Relaxed structures: Ti2Ta2NbVC6

One point defect at a time was put into Ti2Ta2NbVC6: C vacancy (site 2 of 6); C vacancy (site 3 of 6); C vacancy (site 5 of 6). The perfect cell has 24 atoms. Its lattice was held, and the atoms relaxed.

A neutral C vacancy (site 2 of 6) in Ti2Ta2NbVC6 (Amm2), 24-atom cell, relaxed in r2SCAN (VASP):
23
Lattice="6.2062 0.0006 0 0.0006 6.2062 0 -1.5517 -1.5517 6.5746" pbc="T T T"
Ti 3.095 3.095 0.005
Ti 0.01 0.01 0.059
Ta 1.558 1.558 2.137
Ta 4.647 4.647 2.056
C -0.007 -0.007 2.195
C 3.115 -0.011 2.178
Ta 4.649 1.558 2.209
C -0.011 3.115 2.178
C 3.111 3.111 2.221
Ta 1.558 4.649 2.209
V 0.106 0.106 4.435
Nb 3.05 0.053 4.423
C 1.551 1.551 4.409
C 4.655 1.551 4.404
V 2.995 2.995 4.45
Nb 0.053 3.05 4.423
C 1.551 4.655 4.404
C -0.006 -0.006 6.523
Ti 4.663 1.544 6.521
C 3.111 3.111 6.536
Ti 1.544 4.663 6.521
C 3.12 -0.017 6.572
C -0.017 3.12 6.572

A neutral C vacancy (site 2 of 6) in Ti2Ta2NbVC6 (Amm2), 24-atom cell, relaxed in PBEsol (VASP) (doubtful: it relaxed to a cell whose proportions differ from the given one's by over 8%):
23
Lattice="6.164 0.0008 0 0.0008 6.164 0 -1.5412 -1.5412 6.5248" pbc="T T T"
Ti 3.075 3.075 0.006
Ti 0.009 0.009 0.062
Ta 4.616 4.616 2.049
Ta 1.547 1.547 2.124
C -0.007 -0.007 2.183
C 3.093 -0.01 2.159
Ta 4.618 1.547 2.193
C -0.01 3.093 2.159
C 3.089 3.089 2.207
Ta 1.547 4.618 2.193
V 0.106 0.106 4.393
Nb 3.032 0.05 4.386
C 1.541 1.541 4.378
C 4.623 1.541 4.375
Nb 0.05 3.032 4.386
V 2.974 2.974 4.409
C 1.541 4.623 4.375
C -0.006 -0.006 6.468
C 3.099 -0.016 6.521
Ti 4.631 1.534 6.476
C -0.016 3.099 6.521
C 3.09 3.09 6.481
Ti 1.534 4.631 6.476

A neutral C vacancy (site 3 of 6) in Ti2Ta2NbVC6 (Amm2), 24-atom cell, relaxed in r2SCAN (VASP):
23
Lattice="6.2062 0.0006 0 0.0006 6.2062 0 -1.5517 -1.5517 6.5746" pbc="T T T"
C 4.667 1.539 0.006
C 1.539 4.667 0.006
C 3.104 0 2.164
Ta 1.602 1.602 2.161
Ta 4.603 1.604 2.179
C 0 3.104 2.164
C 3.104 3.104 2.197
Ta 1.604 4.603 2.179
Ta 4.606 4.606 2.168
Nb 3.096 0.007 4.403
C 1.538 1.538 4.393
C 4.674 1.533 4.393
Nb 0.007 3.096 4.403
C 1.533 4.674 4.393
C 4.668 4.668 4.404
V 3.092 3.092 4.472
V 0.012 0.012 4.559
C -0.007 -0.007 6.539
Ti 1.559 1.559 6.511
C 3.108 3.108 6.536
Ti 4.647 4.647 6.47
Ti 4.649 1.557 6.569
Ti 1.557 4.649 6.569

A neutral C vacancy (site 3 of 6) in Ti2Ta2NbVC6 (Amm2), 24-atom cell, relaxed in PBEsol (VASP) (doubtful: it relaxed to a cell whose proportions differ from the given one's by over 8%):
23
Lattice="6.164 0.0008 0 0.0008 6.164 0 -1.5412 -1.5412 6.5248" pbc="T T T"
C 4.636 1.528 0.004
C 1.528 4.636 0.004
C 3.083 0 2.147
Ta 1.586 1.586 2.146
C 0 3.083 2.147
Ta 4.576 1.589 2.165
C 3.083 3.083 2.183
Ta 1.589 4.576 2.165
Ta 4.58 4.58 2.151
Nb 3.076 0.007 4.367
C 1.529 1.529 4.364
C 4.642 1.524 4.364
Nb 0.007 3.076 4.367
V 3.071 3.071 4.428
C 1.524 4.642 4.364
C 4.636 4.636 4.372
V 0.012 0.012 4.517
Ti 4.616 4.616 6.424
C -0.007 -0.007 6.486
Ti 1.548 1.548 6.47
Ti 4.618 1.546 6.521
C 3.087 3.087 6.481
Ti 1.546 4.618 6.521

A neutral C vacancy (site 5 of 6) in Ti2Ta2NbVC6 (Amm2), 24-atom cell, relaxed in r2SCAN (VASP):
23
Lattice="6.2062 0.0006 0 0.0006 6.2062 0 -1.5517 -1.5517 6.5746" pbc="T T T"
C 4.657 1.55 0.007
C 1.55 4.657 0.007
C -0.005 -0.005 2.204
C 3.114 -0.011 2.162
Ta 1.544 1.544 2.217
Ta 4.664 1.544 2.157
C -0.011 3.114 2.162
C 3.111 3.111 2.206
Ta 1.544 4.664 2.157
Ta 4.663 4.663 2.314
V 3.083 3.083 4.244
V 0.021 0.021 4.387
Nb 3.087 0.016 4.445
C 1.565 1.565 4.417
C 4.632 1.575 4.419
Nb 0.016 3.087 4.445
C 1.575 4.632 4.419
C 4.639 4.639 4.404
Ti -1.49 -1.49 6.541
Ti 1.486 -1.487 6.548
C 0 0 6.538
Ti -1.487 1.486 6.548
Ti 1.49 1.49 6.571

A neutral C vacancy (site 5 of 6) in Ti2Ta2NbVC6 (Amm2), 24-atom cell, relaxed in PBEsol (VASP) (doubtful: it relaxed to a cell whose proportions differ from the given one's by over 8%):
23
Lattice="6.164 0.0008 0 0.0008 6.164 0 -1.5412 -1.5412 6.5248" pbc="T T T"
C 4.625 1.54 0.005
C 1.54 4.625 0.005
C 3.093 -0.01 2.145
Ta 4.631 1.535 2.143
C -0.01 3.093 2.145
Ta 1.535 4.631 2.143
C -0.005 -0.005 2.188
Ta 1.535 1.535 2.195
C 3.09 3.09 2.187
Ta 4.632 4.632 2.286
V 3.065 3.065 4.213
V 0.017 0.017 4.354
Nb 3.068 0.014 4.407
C 1.554 1.554 4.387
C 4.601 1.563 4.388
Nb 0.014 3.068 4.407
C 1.563 4.601 4.388
C 4.609 4.609 4.374
Ti -1.48 -1.48 6.499
Ti 1.476 -1.476 6.502
C 0 0 6.485
Ti -1.476 1.476 6.502
Ti 1.48 1.48 6.524
